Ni3GeSe4 (I-42m)

The starting structure is a calculated one from the Open Quantum Materials Database.

Method
We optimised the atoms and lattice with plane-wave r2SCAN in our DFT code, keeping the symmetry. We then ran the hybrid HSE06 (our DFT code) on the result. For comparison we relaxed it with PBEsol (our DFT code) and the machine-learned potential MACE-MPA-0.

Computing times, on virtual CPUs of a shared AMD EPYC server
Method | k-points | One run
r2SCAN (our DFT code) | 9×9×9 | 2.4 min on 1 CPU
r2SCAN (VASP) | 9×9×9 | not given
PBEsol (our DFT code) | 9×9×9 | 84 s on 1 CPU
r2SCAN (our DFT code, second run) | 9×9×9 | 92 s on 1 CPU
HSE06 (our DFT code) | 9×9×9 | 4.6 min on 16 CPUs
HISS (our DFT code) | 9×9×9 | 3.8 min on 16 CPUs
MACE-MPA-0 | n/a | under 1 s on 1 CPU
PBEsol+DMFT (w2dynamics) | 8×8×8 | not given
One run is the wall time to compute the 8-atom cell from scratch, at fixed geometry with those k-points, plus any analysis of its bands, orbitals and charges, which differs between methods. DMFT's k-points and times are for primitive cells, which can have fewer atoms, and one run covers its bands and all the iterations of its loop.

The properties listed below are for a state with no moment on Ni. HSE06 tends to make a metal's bands too wide and its moments too large, so a GGA is often nearer to measurement. The density of states is a broadened average over interpolated bands, and can be 20% or more from the value at the Fermi level itself.

Structure
The crystal is tetragonal (I-42m). Its primitive cell in extended XYZ format, in Å:
8
Lattice="-2.7009 2.7009 5.4036 2.7009 -2.7009 5.4036 2.7009 2.7009 -5.4036" pbc="T T T"
Ni 0 0 0
Ni 2.701 0 2.702
Ni 0 2.701 2.702
Ge 0 0 5.404
Se -1.423 1.423 6.829
Se 1.423 1.423 3.978
Se 1.423 -1.423 6.829
Se 1.277 1.277 -1.426

Stability
At 0 K, PBEsol finds no imaginary vibration at the zone centre.

Properties
Property | r2SCAN | HSE06 | PBEsol | MACE-MPA-0
Formation energy (eV/atom) | −0.236 | n/a | −0.219 | −0.229
Volume per atom (Å³) | 19.71 | n/a | 19.37 | 19.78
Bulk modulus (GPa) | n/a | n/a | 86 | 75
Density of states at E_F (states/eV per atom) | 0.72 | 0.52 | 0.70 | n/a
Shear modulus (GPa) | n/a | n/a | 19 | 17
Debye temperature from elasticity (K) | n/a | n/a | 220 | 210
Highest phonon at Γ (cm⁻¹) | n/a | n/a | 266 | 235

It has no band gap in r2SCAN, and the states at the Fermi level are mainly Ni d. It has none in HSE06 or HISS either. Dynamical mean-field theory (PBEsol+DMFT in w2dynamics; U = 8.5 eV and J = 0.93 eV on Ni d; a static U of 3 eV on Se p) describes the paramagnet at 600 K. Such results depend on U and J, and some true Mott insulators stay metals. The paramagnet is a Fermi liquid. It has a mass enhancement of 1.9 and no large unscreened d moment.